Relaxed structures: GaAlO3

Biaxial strain was applied to GaAlO3 in the (100) plane. Positive strain is tensile. Indices refer to the conventional cell of the ordered crystal (Cm). The atoms and the rest of the lattice relaxed, so that the only stress is the imposed one.

GaAlO3 (Cm), +0.75% biaxial strain in the (100) plane, relaxed in PBEsol (VASP):
{"group": "Cm", "cell": {"a": 11.976, "b": 3.005, "c": 5.765, "beta": 104.13}, "sites": [["Al", "2a", 0.3418, 0, 0.6853], ["Al", "2a", 0.406, 0.5, 0.2014], ["Ga", "2a", 0.0898, 0, 0.7959], ["Ga", "2a", 0.1573, 0.5, 0.3174], ["O", "2a", 0.0006, 0.5, 0.7407], ["O", "2a", 0.1677, 0, 0.1112], ["O", "2a", 0.1769, 0, 0.5682], ["O", "2a", 0.3309, 0.5, 0.4402], ["O", "2a", 0.3397, 0.5, 0.889], ["O", "2a", 0.4892, 0, 0.2507]]}

GaAlO3 (Cm), +1.5% biaxial strain in the (100) plane, relaxed in PBEsol (VASP):
{"group": "Cm", "cell": {"a": 11.888, "b": 3.028, "c": 5.808, "beta": 104.43}, "sites": [["Al", "2a", 0.095, 0, 0.7997], ["Al", "2a", 0.1579, 0.5, 0.3146], ["Ga", "2a", 0.3429, 0, 0.6826], ["Ga", "2a", 0.4091, 0.5, 0.2029], ["O", "2a", 0.012, 0.5, 0.7503], ["O", "2a", 0.1604, 0, 0.1122], ["O", "2a", 0.1688, 0, 0.5594], ["O", "2a", 0.3236, 0.5, 0.4327], ["O", "2a", 0.3322, 0.5, 0.8873], ["O", "2a", 0.4982, 0, 0.2582]]}

GaAlO3 (Cm), +1.5% biaxial strain in the (100) plane, other dimensions held, relaxed in PBEsol (VASP):
{"group": "Cm", "cell": {"a": 12.077, "b": 3.028, "c": 5.808, "beta": 104.01}, "sites": [["Al", "2a", 0.093, 0, 0.7984], ["Al", "2a", 0.1578, 0.5, 0.3146], ["Ga", "2a", 0.3427, 0, 0.6822], ["Ga", "2a", 0.4108, 0.5, 0.2044], ["O", "2a", 0.0109, 0.5, 0.7483], ["O", "2a", 0.1582, 0, 0.1108], ["O", "2a", 0.1697, 0, 0.5619], ["O", "2a", 0.3224, 0.5, 0.4298], ["O", "2a", 0.3352, 0.5, 0.8887], ["O", "2a", 0.4992, 0, 0.2609]]}
